Relaxed structures from a DFT study of Au on Si's site in SiC (F-43m)

They can include metastable forms and reference structures, such as a clean host or a free molecule. Learned potentials proposed many of the starting structures, and made any amorphous part.

A periodic cell (AuC36Si35, charge -1, net moment 2 μB), relaxed in HSE06:
72
Lattice="0 -4.3567 8.7134 8.7134 0 4.3567 -4.3567 8.7134 0" pbc="T T T"
C -1.091 3.269 1.09
C 1.23 1.215 1.211
Si 2.205 -0.005 2.192
Si -0.003 2.188 2.188
Si -2.183 4.363 2.176
Si 2.187 4.367 2.185
Si 0 6.533 2.178
C 1.091 -1.088 3.265
C -1.089 1.092 3.265
C 3.288 1.091 3.288
C 1.099 3.285 3.272
C -1.09 5.446 3.264
C 3.263 5.464 3.273
C 1.078 7.623 3.27
Si 0.002 0.009 4.345
Si 0.008 4.353 4.349
Au 4.364 8.669 4.348
Si 4.365 0.003 4.37
Si -2.172 2.18 4.358
Si 2.183 2.186 4.356
Si 6.508 2.197 4.366
Si 4.346 4.379 4.359
Si -2.18 6.534 4.356
Si 2.155 6.531 4.371
C 3.269 -1.092 5.446
C 1.098 1.087 5.44
C -1.058 3.267 5.412
C -3.264 5.439 5.44
C 1.07 5.428 5.445
C 5.445 5.456 5.445
C 5.435 1.095 5.459
C 3.265 3.276 5.45
C 3.101 7.521 5.59
Si 0.005 -2.174 6.522
Si 4.361 -2.179 6.539
Si 2.18 -0.002 6.534
Si 0.003 2.174 6.527
Si 4.35 2.184 6.54
Si -2.148 4.343 6.508
Si 2.172 4.358 6.538
Si 4.34 6.532 6.546
Si 6.505 0 6.562
C -3.095 3.148 7.476
C 1.102 -1.101 7.622
C 5.414 -1.084 7.65
C -1.057 1.056 7.622
C 3.261 1.091 7.627
C 1.086 3.262 7.625
C 5.445 3.268 7.626
C -1.083 5.441 7.613
C 3.263 5.427 7.644
Si 2.206 -2.173 8.706
Si 6.526 -2.174 8.712
Si 0.014 -0.017 8.712
Si 4.351 0.001 8.721
Si -2.154 2.164 8.693
Si 2.177 2.177 8.718
Si 4.354 4.349 8.725
Si -0.01 4.355 8.703
C 5.422 -3.267 9.787
C 3.277 -1.068 9.81
C 7.628 -1.077 9.782
C 1.091 1.085 9.805
C 5.449 1.075 9.784
C -1.082 3.26 9.799
C 3.266 3.262 9.81
Si 4.356 -2.168 10.895
Si 6.539 0.001 10.888
Si 4.379 2.172 10.884
Si 2.153 4.354 10.88
C 7.475 -3.136 11.865
C 5.424 -1.06 11.986

A periodic cell (AuC36Si35, charge -2, net moment 1 μB), relaxed in HSE06:
72
Lattice="0 -4.3567 8.7134 8.7134 0 4.3567 -4.3567 8.7134 0" pbc="T T T"
C -1.086 3.279 1.092
C 1.26 1.238 1.198
Si 2.193 0.004 2.171
Si 0.019 2.186 2.164
Si -2.179 4.359 2.179
Si 0.003 6.538 2.182
C 1.09 -1.086 3.264
C -1.078 1.1 3.252
C 3.29 1.087 3.286
C 1.096 3.289 3.276
C -1.089 5.445 3.27
C 3.253 5.453 3.275
C 1.08 7.626 3.272
Si 0.003 0.015 4.338
Si 2.186 2.186 4.35
Si 6.518 2.205 4.349
Si 4.371 0.008 4.368
Si -2.169 2.176 4.356
Si 0.002 4.35 4.357
Si 4.344 4.382 4.359
Si -2.183 6.537 4.357
Si 2.159 6.528 4.375
C 3.271 -1.087 5.447
C 1.098 1.097 5.439
C -1.072 3.264 5.426
C 1.059 5.417 5.442
C 5.444 1.099 5.456
C 3.265 3.275 5.451
C -3.266 5.445 5.452
C 5.448 5.44 5.453
C 3.113 7.469 5.572
Si -0.013 -2.167 6.539
Si 2.182 0.004 6.533
Si 6.538 -0.011 6.527
Si -0.001 2.174 6.536
Si 4.36 2.187 6.538
Si -2.17 4.343 6.54
Si 2.179 4.366 6.541
Si 0.011 6.535 6.535
Si 4.34 6.531 6.532
C -3.101 3.118 7.516
C 1.111 -1.088 7.62
C 5.428 -1.08 7.64
C -1.051 1.056 7.632
C 3.268 1.098 7.626
C 1.093 3.263 7.624
C 5.448 3.269 7.633
C -1.077 5.445 7.613
C 3.275 5.424 7.655
Au 0.001 -4.35 8.713
Si 2.208 -2.168 8.71
Si 6.535 -2.172 8.714
Si 0.022 -0.016 8.712
Si 4.367 0.009 8.717
Si -2.156 2.158 8.713
Si 2.184 2.185 8.726
Si 4.354 4.35 8.738
Si -0.005 4.359 8.703
C 5.424 -3.267 9.782
C 3.292 -1.056 9.802
C 7.632 -1.061 9.774
C 1.096 1.088 9.807
C 5.451 1.085 9.786
C -1.072 3.262 9.8
C 3.269 3.263 9.828
Si 4.36 -2.165 10.893
Si 2.19 0.005 10.896
Si 6.54 0.006 10.892
Si 4.373 2.172 10.911
Si 2.17 4.383 10.907
C 7.469 -3.096 11.863
C 5.415 -1.046 11.987

A periodic cell (AuC36Si35, charge -3), relaxed in HSE06:
72
Lattice="0 -4.3567 8.7134 8.7134 0 4.3567 -4.3567 8.7134 0" pbc="T T T"
C -1.078 3.28 1.083
C 1.256 1.245 1.24
Si 2.187 0.021 2.17
Si 0.031 2.184 2.164
Si -2.17 4.364 2.164
Si 0.006 6.549 2.172
C 1.099 -1.082 3.267
C -1.075 1.109 3.255
C 3.303 1.091 3.294
C 1.101 3.307 3.277
C -1.083 5.453 3.258
C 3.26 5.46 3.268
C 1.085 7.634 3.266
Si 0.006 0.022 4.33
Si 2.188 2.194 4.343
Si 6.545 2.188 4.333
Si 4.351 4.387 4.349
Si 4.378 0.011 4.367
Si -2.163 2.18 4.353
Si 0.01 4.362 4.353
Si -2.179 6.54 4.35
Si 2.182 6.551 4.373
C 3.274 -1.087 5.445
C 1.102 1.099 5.436
C -1.067 3.281 5.414
C 3.272 3.28 5.447
C -3.264 5.449 5.432
C 1.065 5.432 5.437
C 5.451 5.449 5.445
C 5.457 1.098 5.451
C 3.118 7.476 5.596
Si -0.016 -2.175 6.528
Si 2.182 0.003 6.531
Si 6.553 -0.009 6.529
Si -0.004 2.184 6.522
Si 4.369 2.187 6.528
Si -2.183 4.344 6.533
Si 2.179 4.372 6.533
Si 0.01 6.536 6.537
Si 4.343 6.545 6.529
C -3.109 3.116 7.463
C 1.109 -1.091 7.613
C 5.426 -1.075 7.634
C -1.053 1.065 7.621
C 3.271 1.1 7.616
C 1.09 3.267 7.615
C 5.457 3.272 7.621
C -1.088 5.448 7.609
C 3.278 5.423 7.648
Au 0.008 -4.341 8.709
Si 2.185 -2.184 8.726
Si 6.534 -2.169 8.705
Si 0.02 -0.011 8.701
Si 4.366 0.006 8.712
Si -2.176 2.184 8.687
Si 2.185 2.188 8.713
Si 4.358 4.35 8.724
Si -0.015 4.364 8.694
C 5.418 -3.268 9.766
C 3.288 -1.052 9.796
C 7.637 -1.055 9.762
C 1.097 1.093 9.797
C 5.449 1.079 9.766
C -1.079 3.268 9.794
C 3.27 3.261 9.803
Si 4.36 -2.164 10.886
Si 2.195 0.013 10.892
Si 6.54 0.009 10.879
Si 4.38 2.181 10.894
Si 2.179 4.382 10.888
C 7.466 -3.105 11.816
C 5.425 -1.049 11.981

A periodic cell (AuC36Si35, charge +3), relaxed in DD-RSH-CAM:
72
Lattice="0 -4.3567 8.7134 8.7134 0 4.3567 -4.3567 8.7134 0" pbc="T T T"
C -1.089 3.271 1.092
C 1.229 1.222 1.229
Si 2.227 -0.044 2.224
Si -0.038 2.216 2.225
Si -2.179 4.353 2.195
Si 0.001 6.516 2.174
C 1.092 -1.089 3.28
C -1.099 1.096 3.278
C 3.28 1.099 3.28
C 1.103 3.277 3.284
C -1.088 5.443 3.268
C 3.266 5.432 3.262
C 1.08 7.618 3.262
Si 2.14 6.49 4.305
Si 0.007 0.012 4.359
Si 4.357 -0.008 4.363
Si 2.181 2.178 4.369
Si 6.489 2.219 4.403
Si -0.002 4.363 4.352
Si 4.348 4.354 4.367
Si -2.161 6.537 4.358
C 3.271 -1.089 5.446
C 1.09 1.09 5.443
C 5.431 1.092 5.449
C -1.077 3.256 5.432
C 3.268 3.269 5.447
C -3.267 5.45 5.437
C 5.448 5.434 5.45
C 1.095 5.448 5.454
C 3.161 7.512 5.556
Si 4.361 -2.169 6.524
Si 0.043 -2.133 6.492
Si 2.187 0.011 6.526
Si 0.01 2.178 6.532
Si 4.342 2.187 6.543
Si -2.143 4.395 6.491
Si 2.183 4.35 6.532
Si 6.493 0.042 6.572
Si 4.407 6.492 6.58
C -3.156 3.15 7.513
C 1.094 -1.082 7.621
C 5.433 -1.098 7.634
C -1.079 1.08 7.612
C 3.266 1.088 7.623
C 1.089 3.267 7.617
C 5.441 3.266 7.626
C -1.08 5.448 7.617
C 3.258 5.44 7.633
Au 0.004 -4.334 8.715
Si 6.535 -2.178 8.713
Si 2.223 -2.139 8.673
Si 0.007 -0.002 8.721
Si 4.347 0.009 8.707
Si 2.168 2.17 8.698
Si 6.522 2.191 8.719
Si 0.002 4.345 8.699
Si 4.363 4.349 8.713
Si -2.136 2.131 8.759
C 5.433 -3.259 9.79
C 3.285 -1.078 9.814
C 7.611 -1.074 9.792
C 1.092 1.083 9.8
C 5.45 1.089 9.805
C -1.08 3.264 9.801
C 3.26 3.264 9.788
Si 4.303 2.135 10.849
Si 2.133 4.31 10.846
Si 4.359 -2.18 10.896
Si 2.17 -0.008 10.884
Si 6.533 0.004 10.898
C 7.494 -3.149 11.851
C 5.436 -1.078 11.975

A periodic cell (AuC36Si35, charge +2, net moment 1 μB), relaxed in DD-RSH-CAM:
72
Lattice="0 -4.3567 8.7134 8.7134 0 4.3567 -4.3567 8.7134 0" pbc="T T T"
C -1.09 3.271 1.089
C 1.221 1.212 1.211
Si 2.22 -0.043 2.215
Si -0.038 2.203 2.215
Si -2.184 4.358 2.187
Si 0.002 6.52 2.174
C 1.09 -1.089 3.277
C -1.102 1.095 3.279
C 3.278 1.095 3.277
C 1.103 3.272 3.273
C -1.086 5.442 3.263
C 3.265 5.443 3.269
C 1.08 7.618 3.266
Si 0.004 4.356 4.344
Si 2.144 6.505 4.334
Si 0.004 0.012 4.357
Si 4.359 -0.005 4.366
Si -2.186 2.19 4.365
Si 2.181 2.178 4.364
Si 6.496 2.206 4.4
Si 4.349 4.361 4.367
Si -2.162 6.537 4.353
Au 4.358 8.697 4.364
C 3.273 -1.092 5.446
C 1.091 1.09 5.444
C -1.067 3.265 5.421
C 3.265 3.271 5.446
C -3.259 5.447 5.431
C 1.09 5.437 5.448
C 5.444 5.449 5.447
C 5.428 1.092 5.456
C 3.125 7.532 5.588
Si 4.37 -2.169 6.529
Si 0.041 -2.148 6.494
Si 2.188 0.009 6.525
Si 0.006 2.179 6.529
Si 4.343 2.189 6.544
Si -2.13 4.383 6.482
Si 2.181 4.354 6.537
Si 6.484 0.027 6.585
Si 4.378 6.508 6.574
C -3.13 3.181 7.483
C 1.098 -1.088 7.618
C -1.078 1.078 7.616
C 3.264 1.089 7.625
C 1.088 3.265 7.618
C 5.442 3.268 7.628
C -1.07 5.446 7.611
C 3.261 5.438 7.639
C 5.422 -1.089 7.651
Si 2.221 -2.154 8.671
Si 6.534 -2.174 8.714
Si 0.009 -0.006 8.713
Si 4.343 0.005 8.717
Si -2.144 2.149 8.736
Si 2.169 2.172 8.702
Si 0.005 4.349 8.701
Si 4.359 4.35 8.716
C 5.437 -3.26 9.796
C 3.275 -1.082 9.814
C 7.617 -1.075 9.793
C 1.09 1.082 9.799
C 5.447 1.085 9.807
C -1.078 3.262 9.797
C 3.263 3.26 9.794
Si 4.357 -2.179 10.895
Si 2.175 -0.002 10.887
Si 6.534 0.001 10.897
Si 4.325 2.148 10.861
Si 2.141 4.313 10.855
C 7.504 -3.149 11.854
C 5.435 -1.081 11.98

A periodic cell (AuC36Si35, charge +1, net moment 2 μB), relaxed in DD-RSH-CAM:
72
Lattice="0 -4.3567 8.7134 8.7134 0 4.3567 -4.3567 8.7134 0" pbc="T T T"
C -1.095 3.281 1.088
C 1.214 1.229 1.197
Si 2.207 -0.037 2.197
Si -0.035 2.211 2.2
Si -2.183 4.36 2.19
Si 2.175 4.355 2.176
Si 0.004 6.526 2.18
C 1.087 -1.091 3.27
C -1.098 1.096 3.263
C 3.274 1.093 3.27
C 1.097 3.275 3.274
C -1.087 5.444 3.269
C 3.259 5.44 3.27
C 1.087 7.622 3.27
Si 0.002 0.016 4.345
Si 2.15 6.505 4.345
Si 4.36 -0.002 4.362
Si 2.179 2.179 4.359
Si 6.496 2.22 4.379
Si 0 4.353 4.352
Si 4.343 4.364 4.366
Si -2.17 6.535 4.357
C 3.272 -1.089 5.444
C 1.092 1.09 5.441
C 5.435 1.095 5.448
C -1.072 3.26 5.425
C 3.262 3.268 5.448
C -3.264 5.447 5.444
C 1.082 5.431 5.449
C 5.445 5.439 5.45
C 3.136 7.491 5.589
Si 4.365 -2.173 6.53
Si 0.021 -2.139 6.5
Si 2.189 0.011 6.526
Si 0.005 2.175 6.532
Si 4.35 2.187 6.541
Si -2.149 4.363 6.503
Si 2.18 4.353 6.541
Si 6.501 0.012 6.56
Si 4.369 6.497 6.569
C -3.116 3.133 7.505
C 1.101 -1.081 7.613
C 5.426 -1.091 7.641
C -1.066 1.065 7.619
C 3.266 1.094 7.627
C 1.088 3.264 7.623
C 5.443 3.267 7.631
C -1.078 5.442 7.613
C 3.265 5.425 7.65
Au 0.001 -4.354 8.709
Si 6.537 -2.174 8.714
Si 2.215 -2.15 8.672
Si 0.014 -0.007 8.713
Si 4.351 0.003 8.711
Si -2.144 2.134 8.729
Si 2.175 2.178 8.713
Si 6.529 2.183 8.717
Si 4.358 4.348 8.728
Si 0.002 4.352 8.705
C 5.436 -3.261 9.795
C 3.276 -1.077 9.807
C 7.623 -1.065 9.779
C 1.092 1.085 9.802
C 5.448 1.081 9.798
C -1.078 3.258 9.796
C 3.268 3.261 9.813
Si 4.357 -2.173 10.892
Si 6.536 0 10.893
Si 4.339 2.144 10.874
Si 2.156 4.342 10.875
C 7.503 -3.102 11.868
C 5.42 -1.066 11.979

A periodic cell (AuC36Si35, net moment 3 μB), relaxed in DD-RSH-CAM:
72
Lattice="0 -4.3567 8.7134 8.7134 0 4.3567 -4.3567 8.7134 0" pbc="T T T"
C -1.087 3.271 1.09
C 1.238 1.233 1.234
Si 2.208 -0.007 2.204
Si -0.004 2.203 2.201
Si -2.179 4.354 2.183
Si 2.179 4.356 2.179
Si -0.002 6.529 2.178
C 1.093 -1.089 3.272
C -1.089 1.098 3.265
C 3.291 1.091 3.288
C 1.096 3.287 3.284
C -1.089 5.442 3.268
C 3.259 5.444 3.269
C 1.083 7.621 3.266
Si 0.004 0.014 4.346
Si 2.153 6.514 4.349
Si 4.368 0.001 4.367
Si -2.179 2.18 4.358
Si 2.183 2.182 4.358
Si 6.511 2.207 4.366
Si 0 4.355 4.358
Si 4.346 4.366 4.36
Si -2.173 6.536 4.356
C 3.272 -1.09 5.446
C 1.094 1.091 5.444
C -1.076 3.262 5.427
C -3.268 5.445 5.44
C 1.074 5.431 5.448
C 5.445 5.44 5.45
C 5.446 1.092 5.453
C 3.265 3.271 5.45
C 3.129 7.484 5.586
Si 0.01 -2.151 6.508
Si 4.36 -2.177 6.533
Si 2.184 0.003 6.53
Si 0.002 2.175 6.532
Si 4.355 2.183 6.538
Si -2.16 4.362 6.51
Si 2.176 4.356 6.539
Si 6.515 0.009 6.558
Si 4.366 6.511 6.562
C -3.129 3.125 7.486
C 1.101 -1.09 7.621
C 5.427 -1.092 7.636
C -1.069 1.068 7.622
C 3.266 1.091 7.624
C 1.085 3.264 7.622
C 5.444 3.265 7.629
C -1.09 5.445 7.614
C 3.266 5.425 7.646
Au 0.004 -4.349 8.715
Si 2.207 -2.159 8.705
Si 6.532 -2.176 8.712
Si 0.012 -0.01 8.712
Si 4.357 0.003 8.711
Si -2.155 2.151 8.723
Si 2.173 2.175 8.71
Si 4.355 4.345 8.725
Si -0.011 4.355 8.701
C 5.423 -3.267 9.782
C 3.284 -1.067 9.805
C 7.625 -1.067 9.779
C 1.09 1.085 9.803
C 5.446 1.078 9.786
C -1.085 3.264 9.801
C 3.262 3.258 9.805
Si 4.357 -2.173 10.892
Si 6.536 0.003 10.888
Si 4.345 2.151 10.873
Si 2.151 4.35 10.868
C 7.48 -3.123 11.836
C 5.428 -1.066 11.98

A periodic cell (AuC36Si35, charge -1, net moment 2 μB), relaxed in DD-RSH-CAM:
72
Lattice="0 -4.3567 8.7134 8.7134 0 4.3567 -4.3567 8.7134 0" pbc="T T T"
C -1.091 3.272 1.091
C 1.226 1.228 1.227
Si 2.202 -0.008 2.195
Si -0.01 2.193 2.195
Si -2.184 4.366 2.176
Si 2.186 4.367 2.185
Si -0.001 6.535 2.176
C 1.09 -1.089 3.268
C -1.091 1.094 3.269
C 3.288 1.09 3.287
C 1.099 3.288 3.274
C -1.089 5.447 3.264
C 3.265 5.463 3.273
C 1.082 7.623 3.27
Si 0.001 0.011 4.345
Si 0.009 4.355 4.349
Si 4.367 0.003 4.37
Si -2.173 2.18 4.362
Si 2.182 2.186 4.356
Si 6.511 2.196 4.369
Si 4.346 4.378 4.359
Si -2.178 6.534 4.356
Si 2.161 6.534 4.373
C 3.27 -1.091 5.447
C 1.097 1.088 5.44
C -1.057 3.271 5.41
C -3.262 5.439 5.438
C 1.073 5.43 5.445
C 5.443 5.457 5.445
C 5.437 1.094 5.46
C 3.265 3.274 5.451
C 3.098 7.518 5.605
Si 0.01 -2.171 6.515
Si 4.362 -2.179 6.54
Si 2.181 -0.001 6.533
Si 0.001 2.176 6.526
Si 4.352 2.183 6.54
Si -2.15 4.339 6.506
Si 2.173 4.358 6.539
Si 6.506 -0.001 6.567
Si 4.339 6.531 6.551
C -3.093 3.14 7.459
C 1.102 -1.101 7.621
C -1.057 1.056 7.622
C 3.262 1.091 7.627
C 1.085 3.263 7.625
C 5.446 3.268 7.626
C -1.085 5.44 7.612
C 3.264 5.424 7.646
C 5.413 -1.083 7.65
Si 2.203 -2.174 8.703
Si 6.527 -2.174 8.711
Si 0.014 -0.016 8.711
Si 4.35 -0.003 8.721
Si -2.159 2.167 8.686
Si 2.177 2.177 8.716
Si 4.355 4.348 8.725
Si -0.011 4.355 8.703
C 5.424 -3.268 9.787
C 3.274 -1.071 9.81
C 7.629 -1.076 9.781
C 1.09 1.085 9.804
C 5.446 1.068 9.782
C -1.086 3.26 9.798
C 3.268 3.259 9.809
Si 4.356 -2.169 10.895
Si 6.538 -0.001 10.888
Si 4.383 2.168 10.88
Si 2.156 4.351 10.877
C 7.475 -3.124 11.853
C 5.425 -1.063 11.987
Au 4.366 4.302 13.06

A periodic cell (AuC36Si35, charge -2, net moment 1 μB), relaxed in DD-RSH-CAM:
72
Lattice="0 -4.3567 8.7134 8.7134 0 4.3567 -4.3567 8.7134 0" pbc="T T T"
C -1.087 3.278 1.09
C 1.266 1.242 1.205
Si 2.195 0.001 2.173
Si 0.017 2.187 2.166
Si -2.179 4.359 2.178
Si 0.004 6.539 2.182
C 1.089 -1.087 3.264
C -1.079 1.099 3.251
C 3.29 1.088 3.287
C 1.097 3.288 3.275
C -1.088 5.445 3.268
C 3.252 5.455 3.277
C 1.081 7.627 3.272
Si 0.003 0.015 4.337
Si 6.517 2.205 4.347
Si 4.372 0.008 4.368
Si -2.17 2.176 4.356
Si 2.187 2.186 4.351
Si 0.003 4.349 4.356
Si 4.343 4.384 4.36
Si -2.182 6.536 4.357
Si 2.158 6.529 4.379
C 3.271 -1.088 5.447
C 1.098 1.096 5.439
C -1.071 3.264 5.424
C 1.059 5.415 5.442
C 5.444 1.099 5.456
C 3.265 3.276 5.451
C -3.266 5.445 5.45
C 5.449 5.441 5.453
C 3.108 7.465 5.581
Si -0.014 -2.165 6.536
Si 2.182 0.004 6.533
Si 6.535 -0.013 6.529
Si -0.001 2.174 6.535
Si 4.36 2.187 6.538
Si -2.168 4.343 6.536
Si 2.179 4.366 6.542
Si 0.012 6.535 6.535
Si 4.337 6.529 6.534
C -3.093 3.115 7.508
C 1.11 -1.089 7.619
C 5.425 -1.079 7.643
C -1.051 1.055 7.632
C 3.267 1.098 7.627
C 1.093 3.262 7.624
C 5.448 3.268 7.633
C -1.077 5.444 7.612
C 3.275 5.422 7.657
Au 0.003 -4.35 8.713
Si 2.209 -2.168 8.707
Si 6.534 -2.172 8.713
Si 0.022 -0.015 8.712
Si 4.365 0.008 8.718
Si -2.156 2.158 8.712
Si 2.184 2.185 8.726
Si 4.354 4.348 8.739
Si -0.004 4.359 8.701
C 5.422 -3.267 9.781
C 3.289 -1.057 9.803
C 7.632 -1.06 9.772
C 1.096 1.088 9.807
C 5.45 1.085 9.786
C -1.071 3.262 9.799
C 3.269 3.263 9.83
Si 4.36 -2.165 10.894
Si 2.191 0.007 10.898
Si 6.54 0.005 10.892
Si 4.374 2.172 10.91
Si 2.169 4.385 10.905
C 7.465 -3.089 11.855
C 5.414 -1.045 11.988

A periodic cell (AuC36Si35, charge -3), relaxed in DD-RSH-CAM:
72
Lattice="0 -4.3567 8.7134 8.7134 0 4.3567 -4.3567 8.7134 0" pbc="T T T"
C -1.077 3.28 1.083
C 1.262 1.25 1.246
Si 2.189 0.022 2.172
Si 0.032 2.186 2.166
Si -2.17 4.364 2.163
Si 0.006 6.55 2.172
C 1.098 -1.082 3.266
C -1.074 1.109 3.253
C 3.303 1.091 3.295
C 1.101 3.309 3.277
C -1.083 5.454 3.258
C 3.26 5.463 3.269
C 1.086 7.634 3.267
Si 0.006 0.023 4.33
Si 2.189 2.195 4.344
Si 6.544 2.189 4.332
Si 4.351 4.388 4.349
Si -2.179 6.54 4.35
Si 4.378 0.011 4.368
Si -2.162 2.179 4.353
Si 0.01 4.362 4.353
Si 2.18 6.55 4.374
C 3.273 -1.088 5.445
C 1.102 1.099 5.436
C -1.067 3.281 5.413
C 3.272 3.28 5.447
C -3.265 5.449 5.433
C 1.064 5.431 5.437
C 5.451 5.45 5.444
C 5.458 1.097 5.451
C 3.113 7.472 5.601
Si -0.018 -2.174 6.526
Si 2.182 0.002 6.531
Si 6.551 -0.01 6.531
Si -0.003 2.183 6.521
Si 4.37 2.186 6.528
Si -2.181 4.343 6.531
Si 2.179 4.372 6.533
Si 0.009 6.535 6.537
Si 4.341 6.543 6.531
C -3.104 3.111 7.458
C 1.109 -1.093 7.614
C 5.424 -1.075 7.634
C -1.052 1.063 7.621
C 3.27 1.1 7.617
C 1.09 3.267 7.615
C 5.457 3.271 7.62
C -1.09 5.447 7.61
C 3.278 5.421 7.649
Au 0.008 -4.341 8.709
Si 2.187 -2.183 8.727
Si 6.534 -2.169 8.705
Si 0.021 -0.011 8.701
Si 4.366 0.006 8.712
Si -2.175 2.183 8.685
Si 2.186 2.188 8.713
Si 4.358 4.348 8.724
Si -0.016 4.364 8.694
C 5.416 -3.268 9.765
C 3.288 -1.05 9.797
C 7.637 -1.054 9.761
C 1.097 1.093 9.798
C 5.449 1.078 9.764
C -1.08 3.268 9.793
C 3.271 3.261 9.805
Si 4.36 -2.164 10.886
Si 2.196 0.015 10.894
Si 6.54 0.009 10.878
Si 4.382 2.179 10.892
Si 2.178 4.383 10.887
C 7.461 -3.1 11.811
C 5.424 -1.048 11.981
